Computed properties of Hf2CrMn2Fe (C2/m)

Hf2CrMn2Fe was derived from Zr2CrMn3 (R-3m) by replacing 33.3% of the Mn by Fe in an ordered pattern, then replacing Zr by Hf.

The DFT code relaxed the cell in r2SCAN, with the DFT code's soft PAW datasets, plane waves to 500 eV, Gaussian smearing of 0.1 eV. A copy was also relaxed with PBEsol and the machine-learned potential MACE-MPA-0.

Computing times, on virtual CPUs of a shared AMD EPYC server
Method | k-points | One run
r2SCAN | 9×9×8 | 2.2 min on 2 CPUs
PBEsol | 9×9×8 | 2.2 min on 1 CPU
r2SCAN+rVV10 | 9×9×8 | 1.8 min on 2 CPUs
MACE-MPA-0 | n/a | under 1 s on 1 CPU
PBEsol+DMFT (w2dynamics) | 8×8×8 | not given
One run is the wall time to compute the 6-atom cell from scratch, at fixed geometry with those k-points, plus any analysis of its bands, orbitals and charges, which differs between methods. DMFT's k-points and times are for primitive cells, which can have fewer atoms, and one run covers its bands and all the iterations of its loop.

r2SCAN tends to overstate a metal's moments. The formation energy's elemental references include antiferromagnetic fcc Mn. The density of states is a broadened average over interpolated bands, and can be 20% or more from the value at the Fermi level itself. The spins were started parallel, and another order may lie lower.

The crystal is monoclinic, C2/m (No. 12), with a = 8.559 Å, b = 5.172 Å, c = 4.970 Å, β = 124.0°. Its sites are Cr 2a (0, 0, 0); Fe 2c (0, 0, 1/2); Mn 4e (1/4, 1/4, 0); Hf 4i (0.374, 0, 0.624).

Formation energy (eV/atom): PBEsol gives −0.268, MACE-MPA-0 gives −0.275
Spin moment per atom (μB): PBEsol gives 0.42
Volume per atom (Å³): PBEsol gives 13.75, MACE-MPA-0 gives 14.50
Bulk modulus (GPa): PBEsol gives 194, MACE-MPA-0 gives 172
Density of states at E_F (states/eV per atom): PBEsol gives 0.91
Shear modulus (GPa): PBEsol gives 75, MACE-MPA-0 gives 62
Debye temperature from elasticity (K): PBEsol gives 356, MACE-MPA-0 gives 325
Highest phonon at Γ (cm⁻¹): PBEsol gives 346, MACE-MPA-0 gives 334

The hybrid HSE06 in a DFT program has no result, as its electronic state failed the program's own checks. The hybrid HISS in a DFT program has no result, as its electronic state failed the program's own checks. Dynamical mean-field theory (PBEsol+DMFT in w2dynamics; U = 4.5 eV and J = 0.7 eV on Cr d; U = 6.6 eV and J = 0.82 eV on Fe d; U = 6 eV and J = 0.76 eV on Mn d) describes the paramagnet at 600 K. Such results depend on U and J. The paramagnet is a metal whose quasiparticles are damped, so its mass enhancement is rough. It has a mass enhancement of 2.2 and unscreened d moments of up to 1.3 μB.

At 0 K, r2SCAN finds no imaginary vibration at the zone centre.